Sc4Sb3S (Cmmm)

This crystal was modelled from Sc4As3S (Cmmm) by replacing As by Sb.

How was it computed?
Structure relaxed by r2SCAN in our DFT code. Relaxed separately: the hybrid HSE06 (our DFT code), PBEsol (our DFT code) and the machine-learned potential MACE-MPA-0.

Computing times, on virtual CPUs of a shared AMD EPYC server
Method | k-points | One run
r2SCAN (our DFT code) | 6×6×10 | 63 s on 1 CPU
PBEsol (our DFT code) | 6×6×10 | 38 s on 1 CPU
rMS-RPBEl (VASP) | 6×6×10 | not given
r2SCAN+SOC (our DFT code) | 6×6×10 | 72 s on 4 CPUs
HSE06 (our DFT code) | 5×5×8 | 78 s on 6 CPUs
MACE-MPA-0 | n/a | under 1 s on 1 CPU
One run is the wall time to compute the 8-atom cell from scratch, at fixed geometry with those k-points, plus any analysis of its bands, orbitals and charges, which differs between methods.

The formation energy's elemental references include the S8 molecule. HSE06 tends to make a metal's bands too wide and its moments too large, so a GGA is often nearer to measurement. The density of states is a broadened average over interpolated bands, and can be 20% or more from the value at the Fermi level itself.

Where are the atoms?
The crystal is orthorhombic (Cmmm). Its primitive cell in POSCAR format:
Sc4Sb3S
1.0
-7.0218 -0.0089 0
2.326 -6.6253 0
0 0 4.0424
S Sc Sb
1 4 3
Direct
0 0 0.5
0.2368 0.2368 0
0.7632 0.7632 0
0.7584 0.2416 0.5
0.2416 0.7584 0.5
0.5 0.5 0.5
0 0.5 0
0.5 0 0

What does the calculation predict?
Formation energy (eV/atom): r2SCAN gives −1.338, HSE06 gives −1.311, PBEsol gives −1.195, MACE-MPA-0 gives −1.122
Volume per atom (Å³): r2SCAN gives 23.52, HSE06 gives 23.30, PBEsol gives 22.59, MACE-MPA-0 gives 23.74
Bulk modulus (GPa): HSE06 gives 77, PBEsol gives 78, MACE-MPA-0 gives 64
Density of states at E_F (states/eV per atom): r2SCAN gives 0.31, HSE06 gives 0.26, PBEsol gives 0.35
Shear modulus (GPa): HSE06 gives 47, PBEsol gives 44, MACE-MPA-0 gives 42
Debye temperature from elasticity (K): HSE06 gives 351, PBEsol gives 338, MACE-MPA-0 gives 331

It has no band gap in r2SCAN, and the states at the Fermi level are mainly Sc d. It has none in HSE06 either.

What is known of its stability?
At 0 K, r2SCAN finds no imaginary vibration at the zone centre.